Relaxed structures: Cs2Y2S3Te

Biaxial strain was applied to Cs2Y2S3Te in the (0001) plane. Positive strain is tensile. Indices refer to the conventional cell of the ordered crystal (P3m1). The atoms and the rest of the lattice relaxed, so that the only stress is the imposed one.

Cs2Y2S3Te (P3m1), relaxed in SCAN (GPAW):
{"group": "P3m1", "cell": {"a": 4.175, "c": 16.547}, "sites": [["Cs", "1a", 0, 0, 0.9996], ["Cs", "1b", "1/3", "2/3", 0.4781], ["S", "1a", 0, 0, 0.3246], ["S", "1b", "1/3", "2/3", 0.1525], ["S", "1b", "1/3", "2/3", 0.8458], ["Te", "1a", 0, 0, 0.649], ["Y", "1c", "2/3", "1/3", 0.2387], ["Y", "1c", "2/3", "1/3", 0.7615]]}

Cs2Y2S3Te (P3m1), -1.5% biaxial strain in the (0001) plane, relaxed in r2SCAN (our DFT code):
{"group": "P3m1", "cell": {"a": 4.122, "c": 16.724}, "sites": [["Cs", "1a", 0, 0, 0.9995], ["Cs", "1b", "1/3", "2/3", 0.4783], ["S", "1a", 0, 0, 0.3254], ["S", "1b", "1/3", "2/3", 0.1518], ["S", "1b", "1/3", "2/3", 0.8463], ["Te", "1a", 0, 0, 0.6484], ["Y", "1c", "2/3", "1/3", 0.2388], ["Y", "1c", "2/3", "1/3", 0.7612]]}

Cs2Y2S3Te (P3m1), -1.5% biaxial strain in the (0001) plane, relaxed in PBEsol (our DFT code):
{"group": "P3m1", "cell": {"a": 4.064, "c": 16.448}, "sites": [["Cs", "1a", 0, 0, 0.9996], ["Cs", "1b", "1/3", "2/3", 0.4782], ["S", "1a", 0, 0, 0.3265], ["S", "1b", "1/3", "2/3", 0.1508], ["S", "1b", "1/3", "2/3", 0.8474], ["Te", "1a", 0, 0, 0.647], ["Y", "1c", "2/3", "1/3", 0.2388], ["Y", "1c", "2/3", "1/3", 0.7616]]}

Cs2Y2S3Te (P3m1), -1.5% biaxial strain in the (0001) plane, relaxed in SCAN (GPAW):
{"group": "P3m1", "cell": {"a": 4.112, "c": 16.69}, "sites": [["Cs", "1a", 0, 0, 0.9995], ["Cs", "1b", "1/3", "2/3", 0.4782], ["S", "1a", 0, 0, 0.3254], ["S", "1b", "1/3", "2/3", 0.1518], ["S", "1b", "1/3", "2/3", 0.8464], ["Te", "1a", 0, 0, 0.6484], ["Y", "1c", "2/3", "1/3", 0.2387], ["Y", "1c", "2/3", "1/3", 0.7614]]}

Cs2Y2S3Te (P3m1), -3% biaxial strain in the (0001) plane, relaxed in r2SCAN (our DFT code):
{"group": "P3m1", "cell": {"a": 4.059, "c": 16.862}, "sites": [["Cs", "1a", 0, 0, 0.9994], ["Cs", "1b", "1/3", "2/3", 0.4783], ["S", "1a", 0, 0, 0.3262], ["S", "1b", "1/3", "2/3", 0.1511], ["S", "1b", "1/3", "2/3", 0.847], ["Te", "1a", 0, 0, 0.6478], ["Y", "1c", "2/3", "1/3", 0.2388], ["Y", "1c", "2/3", "1/3", 0.7612]]}

Cs2Y2S3Te (P3m1), -3% biaxial strain in the (0001) plane, relaxed in PBEsol (our DFT code):
{"group": "P3m1", "cell": {"a": 4.002, "c": 16.592}, "sites": [["Cs", "1a", 0, 0, 0.9994], ["Cs", "1b", "1/3", "2/3", 0.4782], ["S", "1a", 0, 0, 0.3273], ["S", "1b", "1/3", "2/3", 0.15], ["S", "1b", "1/3", "2/3", 0.8482], ["Te", "1a", 0, 0, 0.6464], ["Y", "1c", "2/3", "1/3", 0.2387], ["Y", "1c", "2/3", "1/3", 0.7615]]}

Cs2Y2S3Te (P3m1), -3% biaxial strain in the (0001) plane, relaxed in SCAN (GPAW):
{"group": "P3m1", "cell": {"a": 4.05, "c": 16.83}, "sites": [["Cs", "1a", 0, 0, 0.9994], ["Cs", "1b", "1/3", "2/3", 0.4782], ["S", "1a", 0, 0, 0.3262], ["S", "1b", "1/3", "2/3", 0.1511], ["S", "1b", "1/3", "2/3", 0.8471], ["Te", "1a", 0, 0, 0.6478], ["Y", "1c", "2/3", "1/3", 0.2387], ["Y", "1c", "2/3", "1/3", 0.7613]]}

Cs2Y2S3Te (P3m1), -4.5% biaxial strain in the (0001) plane, relaxed in r2SCAN (our DFT code):
{"group": "P3m1", "cell": {"a": 3.997, "c": 16.999}, "sites": [["Cs", "1a", 0, 0, 0.9993], ["Cs", "1b", "1/3", "2/3", 0.4782], ["S", "1a", 0, 0, 0.327], ["S", "1b", "1/3", "2/3", 0.1504], ["S", "1b", "1/3", "2/3", 0.8478], ["Te", "1a", 0, 0, 0.6472], ["Y", "1c", "2/3", "1/3", 0.2387], ["Y", "1c", "2/3", "1/3", 0.7612]]}

Cs2Y2S3Te (P3m1), -4.5% biaxial strain in the (0001) plane, relaxed in PBEsol (our DFT code):
{"group": "P3m1", "cell": {"a": 3.94, "c": 16.731}, "sites": [["Cs", "1a", 0, 0, 0.9993], ["Cs", "1b", "1/3", "2/3", 0.4781], ["S", "1a", 0, 0, 0.3282], ["S", "1b", "1/3", "2/3", 0.1492], ["S", "1b", "1/3", "2/3", 0.849], ["Te", "1a", 0, 0, 0.6458], ["Y", "1c", "2/3", "1/3", 0.2387], ["Y", "1c", "2/3", "1/3", 0.7615]]}

Cs2Y2S3Te (P3m1), -4.5% biaxial strain in the (0001) plane, relaxed in SCAN (GPAW):
{"group": "P3m1", "cell": {"a": 3.987, "c": 16.967}, "sites": [["Cs", "1a", 0, 0, 0.9993], ["Cs", "1b", "1/3", "2/3", 0.4782], ["S", "1a", 0, 0, 0.327], ["S", "1b", "1/3", "2/3", 0.1504], ["S", "1b", "1/3", "2/3", 0.8478], ["Te", "1a", 0, 0, 0.6472], ["Y", "1c", "2/3", "1/3", 0.2387], ["Y", "1c", "2/3", "1/3", 0.7612]]}

Cs2Y2S3Te (P3m1), -4.5% biaxial strain in the (0001) plane, other dimensions held, relaxed in r2SCAN (our DFT code):
{"group": "P3m1", "cell": {"a": 3.997, "c": 16.585}, "sites": [["Cs", "1a", 0, 0, 0.9994], ["Cs", "1b", "1/3", "2/3", 0.4782], ["S", "1a", 0, 0, 0.3278], ["S", "1b", "1/3", "2/3", 0.1496], ["S", "1b", "1/3", "2/3", 0.8487], ["Te", "1a", 0, 0, 0.6461], ["Y", "1c", "2/3", "1/3", 0.2388], ["Y", "1c", "2/3", "1/3", 0.7613]]}

Cs2Y2S3Te (P3m1), -4.5% biaxial strain in the (0001) plane, other dimensions held, relaxed in PBEsol (our DFT code):
{"group": "P3m1", "cell": {"a": 3.94, "c": 16.303}, "sites": [["Cs", "1a", 0, 0, 0.9994], ["Cs", "1b", "1/3", "2/3", 0.4781], ["S", "1a", 0, 0, 0.329], ["S", "1b", "1/3", "2/3", 0.1484], ["S", "1b", "1/3", "2/3", 0.8499], ["Te", "1a", 0, 0, 0.6446], ["Y", "1c", "2/3", "1/3", 0.2388], ["Y", "1c", "2/3", "1/3", 0.7616]]}

Cs2Y2S3Te (P3m1), -4.5% biaxial strain in the (0001) plane, other dimensions held, relaxed in SCAN (GPAW):
{"group": "P3m1", "cell": {"a": 3.987, "c": 16.547}, "sites": [["Cs", "1a", 0, 0, 0.9993], ["Cs", "1b", "1/3", "2/3", 0.4782], ["S", "1a", 0, 0, 0.3279], ["S", "1b", "1/3", "2/3", 0.1496], ["S", "1b", "1/3", "2/3", 0.8486], ["Te", "1a", 0, 0, 0.646], ["Y", "1c", "2/3", "1/3", 0.2388], ["Y", "1c", "2/3", "1/3", 0.7613]]}
